Monoclinic MgCdZn2Se2S2 from first principles

This crystal was modelled from MgCdZn2Te4 (Cm; itself made from ZnTe by substitution) by replacing Te by Se, then replacing 50% of the Se by S in an ordered pattern.

How was it computed?
We optimised the atoms and lattice with plane-wave PBEsol in GPAW, keeping the symmetry. We then ran the hybrid PBE0 (VASP) on the result. For comparison we relaxed it with the machine-learned potential PET-OMat-S.

Computing times, on virtual CPUs of a shared server
Method | k-points | One run
PBEsol (GPAW) | 7×4×7 | 4.1 min on 8 CPUs
r2SCAN (VASP) | 7×4×7 | not given
PBE0 (VASP) | 4×2×4 | not given
PET-OMat-S | n/a | under 1 s on 1 CPU
One run is the wall time to compute the 8-atom cell from scratch, at fixed geometry with those k-points, plus any analysis of its bands, orbitals and charges, which differs between methods.

The formation energy's elemental references include the S8 molecule.

Where are the atoms?
The crystal is monoclinic, Cm (No. 8), with a = 14.768 Å, b = 4.029 Å, c = 6.972 Å, β = 117.7°. Its sites are Mg 2a (0.2537, 0, 0.576); Zn 2a (0.4965, 0, 0.155), 2a (0.7485, 0, 0.095); Cd 2a (0.0037, 0, 0.677); S 2a (0.8110, 0, 0.469), 2a (0.5684, 0, 0.920); Se 2a (0.0591, 0, 0.374), 2a (0.3091, 0, 0.985). Mg has 2 S at 2.43 and 2 Se at 2.54 to 2.58 Å; Cd has 3 S at 2.52 and 1 Se at 2.60 Å.

What does the calculation predict?
Band gap (eV): PBEsol gives 1.56, PBE0 gives 3.45
Formation energy (eV/atom): PBEsol gives −0.838, PET-OMat-S gives −0.859
Volume per atom (Å³): PBEsol gives 22.96, PET-OMat-S gives 24.12
Bulk modulus (GPa): PET-OMat-S gives 55
Harmonic-mean electron mass (m_e): PBEsol gives 0.140
Harmonic-mean hole mass (m_e): PBEsol gives 0.35

In PBEsol the gap is direct; the valence edge is mainly Se p and S p.

What is known of its stability?
At 0 K, PET-OMat-S finds no imaginary vibration in a supercell of 16 atoms.